Relaxed structures: CaPb2Te3

The outermost plane of Ca on both faces of a (010) film of CaPb2Te3 was replaced by Zn, Sr or Ba. The film has 18 atoms in its cell. They relaxed, at the in-plane lattice that an earlier step gave it.

A (010) film of CaPb2Te3, about 10 Å thick, relaxed in PBEsol (Quantum ESPRESSO):
18
Lattice="13.6181 0 0 0 4.5256 0 0 0 19.4003" pbc="T T F"
Te 4.6 0 6.47
Te 9.018 0 6.47
Te 0 0 6.553
Pb 2.286 2.263 6.633
Ca 6.809 2.263 6.645
Pb 11.332 2.263 6.633
Ca 0 0 9.7
Pb 4.574 0 9.7
Pb 9.044 0 9.7
Te 2.238 2.263 9.7
Te 6.809 2.263 9.7
Te 11.38 2.263 9.7
Te 0 0 12.847
Pb 2.286 2.263 12.767
Ca 6.809 2.263 12.756
Pb 11.332 2.263 12.767
Te 4.6 0 12.93
Te 9.018 0 12.93

A (010) film of CaPb2Te3, about 10 Å thick, relaxed in r2SCAN (VASP):
18
Lattice="13.6181 0 0 0 4.5256 0 0 0 19.4003" pbc="T T F"
Te 4.609 0 6.412
Te 9.009 0 6.412
Te 0 0 6.499
Pb 2.288 2.263 6.586
Ca 6.809 2.263 6.594
Pb 11.331 2.263 6.586
Ca 0 0 9.7
Pb 4.572 0 9.7
Pb 9.047 0 9.7
Te 2.227 2.263 9.7
Te 6.809 2.263 9.7
Te 11.391 2.263 9.7
Pb 2.288 2.263 12.814
Ca 6.809 2.263 12.806
Pb 11.331 2.263 12.814
Te 0 0 12.901
Te 4.609 0 12.988
Te 9.009 0 12.988

A (010) film of CaPb2Te3, about 10 Å thick, with Zn for the outermost Ca, relaxed in PBEsol (Quantum ESPRESSO):
18
Lattice="13.6181 0 0 0 4.5256 0 0 0 19.4647" pbc="T T F"
Te 4.868 0 6.549
Te 8.75 0 6.549
Te 0 0 6.595
Pb 2.393 2.263 6.668
Pb 11.225 2.263 6.668
Zn 6.809 2.263 6.98
Ca 0 0 9.732
Pb 4.61 0 9.732
Pb 9.008 0 9.732
Te 2.268 2.263 9.732
Te 6.809 2.263 9.732
Te 11.35 2.263 9.732
Zn 6.809 2.263 12.484
Pb 2.393 2.263 12.797
Pb 11.225 2.263 12.797
Te 0 0 12.87
Te 4.868 0 12.916
Te 8.75 0 12.916

A (010) film of CaPb2Te3, about 10 Å thick, with Zn for the outermost Ca, relaxed in r2SCAN (VASP):
18
Lattice="13.6181 0 0 0 4.5256 0 0 0 19.4647" pbc="T T F"
Te 0 0 6.543
Te 4.87 0 6.509
Te 8.748 0 6.509
Pb 2.391 2.263 6.625
Pb 11.227 2.263 6.625
Zn 6.809 2.263 6.96
Ca 0 0 9.732
Pb 4.602 0 9.732
Pb 9.016 0 9.732
Te 2.249 2.263 9.732
Te 6.809 2.263 9.732
Te 11.369 2.263 9.732
Zn 6.809 2.263 12.505
Pb 2.391 2.263 12.84
Pb 11.227 2.263 12.84
Te 0 0 12.922
Te 4.87 0 12.956
Te 8.748 0 12.956

A (010) film of CaPb2Te3, about 10 Å thick, with Sr for the outermost Ca, relaxed in PBEsol (Quantum ESPRESSO):
18
Lattice="13.6181 0 0 0 4.5256 0 0 0 19.4647" pbc="T T F"
Te 4.486 0 6.486
Te 9.132 0 6.486
Sr 6.809 2.263 6.544
Te 0 0 6.581
Pb 2.237 2.263 6.667
Pb 11.381 2.263 6.667
Ca 0 0 9.732
Pb 4.564 0 9.732
Pb 9.054 0 9.732
Te 2.23 2.263 9.732
Te 6.809 2.263 9.732
Te 11.388 2.263 9.732
Pb 2.237 2.263 12.797
Pb 11.381 2.263 12.797
Te 0 0 12.884
Sr 6.809 2.263 12.921
Te 4.486 0 12.978
Te 9.132 0 12.978

A (010) film of CaPb2Te3, about 10 Å thick, with Sr for the outermost Ca, relaxed in r2SCAN (VASP):
18
Lattice="13.6181 0 0 0 4.5256 0 0 0 19.4647" pbc="T T F"
Te 4.493 0 6.424
Te 9.125 0 6.424
Te 0 0 6.526
Sr 6.809 2.263 6.487
Pb 2.238 2.263 6.621
Pb 11.38 2.263 6.621
Ca 0 0 9.732
Pb 4.562 0 9.732
Pb 9.056 0 9.732
Te 2.219 2.263 9.732
Te 6.809 2.263 9.732
Te 11.399 2.263 9.732
Pb 2.238 2.263 12.844
Pb 11.38 2.263 12.844
Te 0 0 12.939
Te 4.493 0 13.041
Te 9.125 0 13.041
Sr 6.809 2.263 12.977

A (010) film of CaPb2Te3, about 10 Å thick, with Ba for the outermost Ca, relaxed in PBEsol (Quantum ESPRESSO):
18
Lattice="13.6181 0 0 0 4.5256 0 0 0 19.4647" pbc="T T F"
Ba 6.809 2.263 6.388
Te 4.376 0 6.491
Te 9.242 0 6.491
Te 0 0 6.577
Pb 2.189 2.263 6.676
Pb 11.429 2.263 6.676
Ca 0 0 9.732
Pb 4.555 0 9.732
Pb 9.063 0 9.732
Te 2.221 2.263 9.732
Te 6.809 2.263 9.732
Te 11.397 2.263 9.732
Pb 2.189 2.263 12.789
Pb 11.429 2.263 12.789
Te 0 0 12.888
Te 4.376 0 12.973
Te 9.242 0 12.973
Ba 6.809 2.263 13.077

A (010) film of CaPb2Te3, about 10 Å thick, with Ba for the outermost Ca, relaxed in r2SCAN (VASP):
18
Lattice="13.6181 0 0 0 4.5256 0 0 0 19.4647" pbc="T T F"
Ba 6.809 2.263 6.314
Te 4.381 0 6.428
Te 9.237 0 6.428
Te 0 0 6.52
Pb 2.188 2.263 6.633
Pb 11.43 2.263 6.633
Ca 0 0 9.732
Pb 4.556 0 9.732
Pb 9.062 0 9.732
Te 2.211 2.263 9.732
Te 6.809 2.263 9.732
Te 11.407 2.263 9.732
Pb 2.188 2.263 12.831
Pb 11.43 2.263 12.831
Te 0 0 12.944
Te 4.381 0 13.037
Te 9.237 0 13.037
Ba 6.809 2.263 13.151
